GaB5N3P3 (P-6m2)

GaB5N3P3 was derived from AlB5N3P3 (P-6m2; itself made from BN by substitution) by replacing Al by Ga.

How was it computed?
rev-vdW-DF2: plane-wave DFT (VASP), gave the structure
HSE06@PBE: hybrid DFT (GPAW), at the rev-vdW-DF2 geometry

Computing times, on virtual CPUs of a shared server
Method | k-points | One run
rev-vdW-DF2 (VASP) | 12×12×2 | not given
HSE06@PBE (GPAW) | 7×7×1 | 2.1 min on 4 CPUs
One run is the wall time to compute the 12-atom cell from scratch, at fixed geometry with those k-points, plus any analysis of its bands, orbitals and charges, which differs between methods.

A machine-learned potential finds that this structure, once disturbed, distorts and gains at least 143 meV per atom. The formation energy's elemental references include orthorhombic P.

Where are the atoms?
{"space_group": "P-6m2 (No. 187)", "abc_angstrom": [3.033, 3.033, 19.917], "angles": [90, 90, 120], "sites": [["B", "1e", 0.6667, 0.3333, 0], ["B", "2g", 0, 0, 0.1642], ["B", "2i", 0.6667, 0.3333, 0.3288], ["N", "2h", 0.3333, 0.6667, 0.1639], ["N", "1d", 0.3333, 0.6667, 0.5], ["Ga", "1b", 0, 0, 0.5], ["P", "1a", 0, 0, 0], ["P", "2g", 0, 0, 0.3231]]}

Ga has 3 N at 1.75 Å.

What does the calculation predict?
Property | rev-vdW-DF2 | HSE06@PBE
Band gap (eV) | 0.63 | 0.95
Formation energy (eV/atom) | 0.140 | n/a
Volume per atom (Å³) | 13.22 | n/a
Harmonic-mean electron mass (m_e) | 0.332 | n/a
Harmonic-mean hole mass (m_e) | 0.19 | n/a

In rev-vdW-DF2 the gap is nearly direct; the valence edge is mainly P p; the conduction edge is mainly B p. The tight-binding model GFN1-xTB has no result, as it relaxes the crystal to another structure.

What is known of its stability?
In rev-vdW-DF2 it is unstable against its elements.